Relaxed structures: Ge

Films of Ge with (0001) faces were cut to different thicknesses. Hydrogen caps every broken bond. The in-plane lattice was held at the bulk's, and all atoms relaxed.

The (0001) surface of Ge (P63/mmc), 10.0 Å film, hydrogen-capped, relaxed in PBE (GPAW):
8
Lattice="4.0633 0 0 -2.0317 3.5189 0 0 0 23.6604" pbc="T T F"
H 0 2.346 6.548
Ge 0 2.346 8.118
Ge 2.032 1.173 8.911
Ge 2.032 1.173 11.409
Ge 0 2.346 12.251
Ge 0 2.346 14.749
Ge 2.032 1.173 15.542
H 2.032 1.173 17.112

The (0001) surface of Ge (P63/mmc), 16.7 Å film, hydrogen-capped, relaxed in PBE (GPAW):
12
Lattice="4.0633 0 0 -2.0317 3.5189 0 0 0 30.359" pbc="T T F"
H 0 2.346 6.557
Ge 0 2.346 8.127
Ge 2.032 1.173 8.92
Ge 2.032 1.173 11.419
Ge 0 2.346 12.258
Ge 0 2.346 14.761
Ge 2.032 1.173 15.598
Ge 2.032 1.173 18.101
Ge 0 2.346 18.94
Ge 0 2.346 21.439
Ge 2.032 1.173 22.232
H 2.032 1.173 23.802
